Crystal record: Y4P3Se (I4/mmm)

The starting structure is a calculated one from the Alexandria database (agm006011023).

The geometry is from r2SCAN (our DFT code, 500 eV cutoff) under symmetry constraints. Values from PBEsol (our DFT code) and the machine-learned potential SevenNet-0 follow a separate relaxation.

Computing times, on virtual CPUs of a shared AMD EPYC server
Method | k-points | One run
r2SCAN (our DFT code) | 9×9×9 | 60 s on 1 CPU
PBEsol (our DFT code) | 9×9×9 | 37 s on 1 CPU
LAK (VASP) | 9×9×9 | not given
HSE06 (our DFT code) | 7×7×7 | 48 s on 8 CPUs
HSE12s (our DFT code) | 7×7×7 | 57 s on 8 CPUs
SevenNet-0 | n/a | under 1 s on 1 CPU
One run is the wall time to compute the 8-atom cell from scratch, at fixed geometry with those k-points, plus any analysis of its bands, orbitals and charges, which differs between methods.

The formation energy's elemental references include orthorhombic P. The resistivity is only the part that phonons cause in a perfect, ordered crystal, by the Boltzmann equation with harmonic phonons and no thermal expansion. In tests, half of 74 compounds measured 1.1 to 2 times r2SCAN's value, or 1.2 to 2.1 times PBEsol's, in part from their defects. A quarter measured more, carbides often several times as much, and a few about a third less than was computed. The mean over directions is the inverse of the mean conductivity, and is near a polycrystal's value.

Method | Formation energy (eV/atom) | Volume per atom (Å³) | Resistivity from phonons at 300 K (mean over directions), in μΩ cm | Bulk modulus (GPa)
r2SCAN | −1.997 | 23.10 | 16.2 | n/a
PBEsol | −1.795 | 22.22 | 15.8 | 92
SevenNet-0 | −1.724 | 23.25 | n/a | 86

It has no band gap in r2SCAN, and the states at the Fermi level are mainly Y d. It has none in HSE06 or HSE12s either. GAM in the program VASP disagrees on the formation energy, giving −1.148 eV/atom.

At 0 K, r2SCAN finds no imaginary vibration in a supercell of 64 atoms.

The crystal is tetragonal (I4/mmm). Its primitive cell in POSCAR format:
Y4P3Se
1.0
-2.8476 2.8476 5.6979
2.8476 -2.8476 5.6979
2.8476 2.8476 -5.6979
P Se Y
3 1 4
Direct
0 0 0
0.75 0.25 0.5
0.25 0.75 0.5
0.5 0.5 0
0.5 0 0.5
0 0.5 0.5
0.2426 0.2426 0
0.7574 0.7574 0